Relaxed structures: V3Mo5

Hydrostatic pressure was applied to V3Mo5. The atoms and the lattice relaxed at each pressure.

V3Mo5 (P4/mmm), relaxed in r2SCAN+rVV10:
{"group": "P4/mmm", "cell": {"a": 3.076, "c": 12.291}, "sites": [["Mo", "1b", 0, 0, 0.5], ["Mo", "2g", 0, 0, 0.2516], ["Mo", "2h", 0.5, 0.5, 0.1246], ["V", "1a", 0, 0, 0], ["V", "2h", 0.5, 0.5, 0.377]]}

V3Mo5 (P4/mmm), at 4 GPa, relaxed in r2SCAN:
{"group": "P4/mmm", "cell": {"a": 3.067, "c": 12.256}, "sites": [["Mo", "1b", 0, 0, 0.5], ["Mo", "2g", 0, 0, 0.2517], ["Mo", "2h", 0.5, 0.5, 0.1245], ["V", "1a", 0, 0, 0], ["V", "2h", 0.5, 0.5, 0.3771]]}

V3Mo5 (P4/mmm), at 4 GPa, relaxed in PBEsol:
{"group": "P4/mmm", "cell": {"a": 3.047, "c": 12.178}, "sites": [["Mo", "1b", 0, 0, 0.5], ["Mo", "2g", 0, 0, 0.2519], ["Mo", "2h", 0.5, 0.5, 0.1244], ["V", "1a", 0, 0, 0], ["V", "2h", 0.5, 0.5, 0.3771]]}

V3Mo5 (P4/mmm), at 4 GPa, relaxed in r2SCAN+rVV10:
{"group": "P4/mmm", "cell": {"a": 3.06, "c": 12.229}, "sites": [["Mo", "1b", 0, 0, 0.5], ["Mo", "2g", 0, 0, 0.2518], ["Mo", "2h", 0.5, 0.5, 0.1245], ["V", "1a", 0, 0, 0], ["V", "2h", 0.5, 0.5, 0.377]]}

V3Mo5 (P4/mmm), at 8 GPa, relaxed in r2SCAN:
{"group": "P4/mmm", "cell": {"a": 3.052, "c": 12.197}, "sites": [["Mo", "1b", 0, 0, 0.5], ["Mo", "2g", 0, 0, 0.2519], ["Mo", "2h", 0.5, 0.5, 0.1244], ["V", "1a", 0, 0, 0], ["V", "2h", 0.5, 0.5, 0.3771]]}

V3Mo5 (P4/mmm), at 8 GPa, relaxed in PBEsol:
{"group": "P4/mmm", "cell": {"a": 3.032, "c": 12.12}, "sites": [["Mo", "1b", 0, 0, 0.5], ["Mo", "2g", 0, 0, 0.2521], ["Mo", "2h", 0.5, 0.5, 0.1243], ["V", "1a", 0, 0, 0], ["V", "2h", 0.5, 0.5, 0.3772]]}

V3Mo5 (P4/mmm), at 8 GPa, relaxed in r2SCAN+rVV10:
{"group": "P4/mmm", "cell": {"a": 3.045, "c": 12.171}, "sites": [["Mo", "1b", 0, 0, 0.5], ["Mo", "2g", 0, 0, 0.252], ["Mo", "2h", 0.5, 0.5, 0.1244], ["V", "1a", 0, 0, 0], ["V", "2h", 0.5, 0.5, 0.3771]]}

V3Mo5 (P4/mmm), at 12 GPa, relaxed in r2SCAN:
{"group": "P4/mmm", "cell": {"a": 3.037, "c": 12.141}, "sites": [["Mo", "1b", 0, 0, 0.5], ["Mo", "2g", 0, 0, 0.2521], ["Mo", "2h", 0.5, 0.5, 0.1243], ["V", "1a", 0, 0, 0], ["V", "2h", 0.5, 0.5, 0.3771]]}

V3Mo5 (P4/mmm), at 12 GPa, relaxed in PBEsol:
{"group": "P4/mmm", "cell": {"a": 3.018, "c": 12.066}, "sites": [["Mo", "1b", 0, 0, 0.5], ["Mo", "2g", 0, 0, 0.2523], ["Mo", "2h", 0.5, 0.5, 0.1242], ["V", "1a", 0, 0, 0], ["V", "2h", 0.5, 0.5, 0.3772]]}

V3Mo5 (P4/mmm), at 12 GPa, relaxed in r2SCAN+rVV10:
{"group": "P4/mmm", "cell": {"a": 3.031, "c": 12.117}, "sites": [["Mo", "1b", 0, 0, 0.5], ["Mo", "2g", 0, 0, 0.2521], ["Mo", "2h", 0.5, 0.5, 0.1243], ["V", "1a", 0, 0, 0], ["V", "2h", 0.5, 0.5, 0.3771]]}

V3Mo5 (P4/mmm), at 16 GPa, relaxed in r2SCAN:
{"group": "P4/mmm", "cell": {"a": 3.024, "c": 12.089}, "sites": [["Mo", "1b", 0, 0, 0.5], ["Mo", "2g", 0, 0, 0.2522], ["Mo", "2h", 0.5, 0.5, 0.1242], ["V", "1a", 0, 0, 0], ["V", "2h", 0.5, 0.5, 0.3771]]}

V3Mo5 (P4/mmm), at 16 GPa, relaxed in PBEsol:
{"group": "P4/mmm", "cell": {"a": 3.005, "c": 12.015}, "sites": [["Mo", "1b", 0, 0, 0.5], ["Mo", "2g", 0, 0, 0.2524], ["Mo", "2h", 0.5, 0.5, 0.1241], ["V", "1a", 0, 0, 0], ["V", "2h", 0.5, 0.5, 0.3772]]}

V3Mo5 (P4/mmm), at 16 GPa, relaxed in r2SCAN+rVV10:
{"group": "P4/mmm", "cell": {"a": 3.018, "c": 12.065}, "sites": [["Mo", "1b", 0, 0, 0.5], ["Mo", "2g", 0, 0, 0.2523], ["Mo", "2h", 0.5, 0.5, 0.1242], ["V", "1a", 0, 0, 0], ["V", "2h", 0.5, 0.5, 0.3771]]}

V3Mo5 (P4/mmm), at 16 GPa, relaxed in HSE06:
{"group": "P4/mmm", "cell": {"a": 3.011, "c": 12.03}, "sites": [["Mo", "1b", 0, 0, 0.5], ["Mo", "2g", 0, 0, 0.2523], ["Mo", "2h", 0.5, 0.5, 0.1241], ["V", "1a", 0, 0, 0], ["V", "2h", 0.5, 0.5, 0.377]]}
